Relaxed structures: ScCdInO4

In ScCdInO4, every Sc atom was replaced by Al or Y. Each began in the structure of ScCdInO4, and the atoms and the lattice relaxed within its symmetry.

ScCdInO4 (R3m), relaxed in rev-vdW-DF2 (VASP):
{"group": "R3m", "cell": {"a": 3.474, "c": 28.08}, "sites": [["Cd", "3a", 0, 0, 0.2243], ["In", "3a", 0, 0, 0.006], ["O", "3a", 0, 0, 0.116], ["O", "3a", 0, 0, 0.3022], ["O", "3a", 0, 0, 0.7083], ["O", "3a", 0, 0, 0.8588], ["Sc", "3a", 0, 0, 0.7844]]}

ScCdInO4 (R3m), relaxed in vdW-DF3-opt1 (Quantum ESPRESSO):
{"group": "R3m", "cell": {"a": 3.45, "c": 27.829}, "sites": [["Cd", "3a", 0, 0, 0.7758], ["In", "3a", 0, 0, 0.9942], ["O", "3a", 0, 0, 0.1408], ["O", "3a", 0, 0, 0.2918], ["O", "3a", 0, 0, 0.698], ["O", "3a", 0, 0, 0.8838], ["Sc", "3a", 0, 0, 0.2155]]}

ScCdInO4 (R3m), relaxed in r2SCAN (VASP):
{"group": "R3m", "cell": {"a": 3.469, "c": 27.915}, "sites": [["Cd", "3a", 0, 0, 0.2242], ["In", "3a", 0, 0, 0.006], ["O", "3a", 0, 0, 0.116], ["O", "3a", 0, 0, 0.3023], ["O", "3a", 0, 0, 0.7079], ["O", "3a", 0, 0, 0.8592], ["Sc", "3a", 0, 0, 0.7844]]}

ScCdInO4 (R3m), relaxed in AM05 (SIESTA):
{"group": "R3m", "cell": {"a": 3.471, "c": 27.912}, "sites": [["Cd", "3a", 0, 0, 0.2237], ["In", "3a", 0, 0, 0.0058], ["O", "3a", 0, 0, 0.1164], ["O", "3a", 0, 0, 0.3019], ["O", "3a", 0, 0, 0.7085], ["O", "3a", 0, 0, 0.8591], ["Sc", "3a", 0, 0, 0.7846]]}

AlCdInO4 (R3m), relaxed in rev-vdW-DF2 (VASP):
{"group": "R3m", "cell": {"a": 3.336, "c": 27.206}, "sites": [["Al", "3a", 0, 0, 0.2159], ["Cd", "3a", 0, 0, 0.7778], ["In", "3a", 0, 0, 0.9904], ["O", "3a", 0, 0, 0.1478], ["O", "3a", 0, 0, 0.2857], ["O", "3a", 0, 0, 0.6979], ["O", "3a", 0, 0, 0.8844]]}

AlCdInO4 (R3m), relaxed in vdW-DF3-opt1 (Quantum ESPRESSO):
{"group": "R3m", "cell": {"a": 3.317, "c": 27.042}, "sites": [["Al", "3a", 0, 0, 0.2158], ["Cd", "3a", 0, 0, 0.7778], ["In", "3a", 0, 0, 0.9908], ["O", "3a", 0, 0, 0.1472], ["O", "3a", 0, 0, 0.286], ["O", "3a", 0, 0, 0.6982], ["O", "3a", 0, 0, 0.8842]]}

AlCdInO4 (R3m), relaxed in r2SCAN (VASP):
{"group": "R3m", "cell": {"a": 3.321, "c": 27.017}, "sites": [["Al", "3a", 0, 0, 0.784], ["Cd", "3a", 0, 0, 0.222], ["In", "3a", 0, 0, 0.0099], ["O", "3a", 0, 0, 0.1155], ["O", "3a", 0, 0, 0.3022], ["O", "3a", 0, 0, 0.7143], ["O", "3a", 0, 0, 0.852]]}

AlCdInO4 (R3m), relaxed in AM05 (SIESTA):
{"group": "R3m", "cell": {"a": 3.347, "c": 26.998}, "sites": [["Al", "3a", 0, 0, 0.2158], ["Cd", "3a", 0, 0, 0.7785], ["In", "3a", 0, 0, 0.9906], ["O", "3a", 0, 0, 0.1469], ["O", "3a", 0, 0, 0.286], ["O", "3a", 0, 0, 0.6982], ["O", "3a", 0, 0, 0.884]]}

YCdInO4 (R3m), relaxed in PBEsol (Quantum ESPRESSO):
{"group": "R3m", "cell": {"a": 3.596, "c": 28.065}, "sites": [["Cd", "3a", 0, 0, 0.7747], ["In", "3a", 0, 0, 0.9969], ["O", "3a", 0, 0, 0.1352], ["O", "3a", 0, 0, 0.2963], ["O", "3a", 0, 0, 0.6972], ["O", "3a", 0, 0, 0.8841], ["Y", "3a", 0, 0, 0.2155]]}

YCdInO4 (R3m), relaxed in rev-vdW-DF2 (VASP):
{"group": "R3m", "cell": {"a": 3.624, "c": 28.37}, "sites": [["Cd", "3a", 0, 0, 0.7749], ["In", "3a", 0, 0, 0.9968], ["O", "3a", 0, 0, 0.1356], ["O", "3a", 0, 0, 0.296], ["O", "3a", 0, 0, 0.6974], ["O", "3a", 0, 0, 0.8838], ["Y", "3a", 0, 0, 0.2155]]}

YCdInO4 (R3m), relaxed in vdW-DF3-opt1 (Quantum ESPRESSO):
{"group": "R3m", "cell": {"a": 3.606, "c": 28.094}, "sites": [["Cd", "3a", 0, 0, 0.775], ["In", "3a", 0, 0, 0.9972], ["O", "3a", 0, 0, 0.1348], ["O", "3a", 0, 0, 0.2964], ["O", "3a", 0, 0, 0.6976], ["O", "3a", 0, 0, 0.8836], ["Y", "3a", 0, 0, 0.2154]]}

YCdInO4 (R3m), relaxed in r2SCAN (VASP):
{"group": "R3m", "cell": {"a": 3.613, "c": 28.237}, "sites": [["Cd", "3a", 0, 0, 0.775], ["In", "3a", 0, 0, 0.997], ["O", "3a", 0, 0, 0.1353], ["O", "3a", 0, 0, 0.2963], ["O", "3a", 0, 0, 0.6973], ["O", "3a", 0, 0, 0.8836], ["Y", "3a", 0, 0, 0.2156]]}

YCdInO4 (R3m), relaxed in AM05 (SIESTA):
{"group": "R3m", "cell": {"a": 3.621, "c": 28.233}, "sites": [["Cd", "3a", 0, 0, 0.2246], ["In", "3a", 0, 0, 0.0029], ["O", "3a", 0, 0, 0.1169], ["O", "3a", 0, 0, 0.3024], ["O", "3a", 0, 0, 0.7041], ["O", "3a", 0, 0, 0.8647], ["Y", "3a", 0, 0, 0.7845]]}

YCdInO4 (R3m), held on the lattice of ScCdInO4, relaxed in PBEsol (Quantum ESPRESSO):
{"group": "R3m", "cell": {"a": 3.445, "c": 27.791}, "sites": [["Cd", "3a", 0, 0, 0.2283], ["In", "3a", 0, 0, 0.0058], ["O", "3a", 0, 0, 0.1079], ["O", "3a", 0, 0, 0.3033], ["O", "3a", 0, 0, 0.7047], ["O", "3a", 0, 0, 0.8641], ["Y", "3a", 0, 0, 0.7859]]}

YCdInO4 (R3m), held on the lattice of ScCdInO4, relaxed in rev-vdW-DF2 (VASP):
{"group": "R3m", "cell": {"a": 3.474, "c": 28.08}, "sites": [["Cd", "3a", 0, 0, 0.772], ["In", "3a", 0, 0, 0.9944], ["O", "3a", 0, 0, 0.1363], ["O", "3a", 0, 0, 0.2951], ["O", "3a", 0, 0, 0.697], ["O", "3a", 0, 0, 0.891], ["Y", "3a", 0, 0, 0.2143]]}

YCdInO4 (R3m), held on the lattice of ScCdInO4, relaxed in vdW-DF3-opt1 (Quantum ESPRESSO):
{"group": "R3m", "cell": {"a": 3.45, "c": 27.829}, "sites": [["Cd", "3a", 0, 0, 0.2283], ["In", "3a", 0, 0, 0.0057], ["O", "3a", 0, 0, 0.1078], ["O", "3a", 0, 0, 0.303], ["O", "3a", 0, 0, 0.7047], ["O", "3a", 0, 0, 0.8645], ["Y", "3a", 0, 0, 0.7861]]}

YCdInO4 (R3m), held on the lattice of ScCdInO4, relaxed in r2SCAN (VASP):
{"group": "R3m", "cell": {"a": 3.469, "c": 27.915}, "sites": [["Cd", "3a", 0, 0, 0.2279], ["In", "3a", 0, 0, 0.0056], ["O", "3a", 0, 0, 0.1093], ["O", "3a", 0, 0, 0.3031], ["O", "3a", 0, 0, 0.7046], ["O", "3a", 0, 0, 0.864], ["Y", "3a", 0, 0, 0.7856]]}

YCdInO4 (R3m), held on the lattice of ScCdInO4, relaxed in AM05 (SIESTA):
{"group": "R3m", "cell": {"a": 3.471, "c": 27.913}, "sites": [["Cd", "3a", 0, 0, 0.7725], ["In", "3a", 0, 0, 0.9947], ["O", "3a", 0, 0, 0.1359], ["O", "3a", 0, 0, 0.2949], ["O", "3a", 0, 0, 0.6972], ["O", "3a", 0, 0, 0.8905], ["Y", "3a", 0, 0, 0.2143]]}
